W3ReS5Se3 (P3m1)

W3ReS5Se3 was modelled from Mo3ReS5Se3 (P3m1; itself made from MoS2 by substitution) by replacing Mo by W.

Method
PBE+D3(BJ): plane-wave DFT, gave the structure
r2SCAN+D3(BJ)-ATM: meta-GGA DFT, relaxed for itself

Computing times, on virtual CPUs of a shared Intel Xeon (Granite Rapids) server
Method | k-points | One run
PBE+D3(BJ) | 12×12×2 | 1.9 min on 6 CPUs
r2SCAN+D3(BJ)-ATM | 12×12×2 | 2.4 min on 8 CPUs
HSE06 | 7×7×1 | 2.7 min on 6 CPUs
One run is the wall time to compute the 12-atom cell from scratch, at fixed geometry with those k-points, plus any analysis of its bands, orbitals and charges, which differs between methods.

A machine-learned potential finds that this structure, once disturbed, distorts and gains at least 17 meV per atom. The density of states is a broadened average over interpolated bands, and can be 20% or more from the value at the Fermi level itself. The formation energy's elemental references include the S8 molecule. The spins were started parallel, and another order may lie lower.

Structure
The crystal is trigonal (P3m1). Its primitive cell in fractional coordinates:
a, b, c = 3.215, 3.215, 24.524 Å; α, β, γ = 90°, 90°, 120°
S 0 0 0.3062
S 0.6667 0.3333 0.1889
S 0 0 0.4329
S 0.6667 0.3333 0.0664
S 0 0 0.814
Se 0.6667 0.3333 0.6932
Se 0 0 0.947
Se 0.6667 0.3333 0.5539
W 0.6667 0.3333 0.3695
W 0 0 0.6235
W 0.6667 0.3333 0.8769
Re 0 0 0.1277

Properties
Method | Formation energy (eV/atom) | Spin moment per atom (μB) | Volume per atom (Å³) | Density of states within 0.4 eV of E_F (states/eV per atom)
PBE+D3(BJ) | −0.658 | 0.05 | 18.30 | 0.23
r2SCAN+D3(BJ)-ATM | −0.704 | 0.06 | 19.19 | 0.17

It has no band gap in PBE+D3(BJ), and the states at the Fermi level are mainly Re d.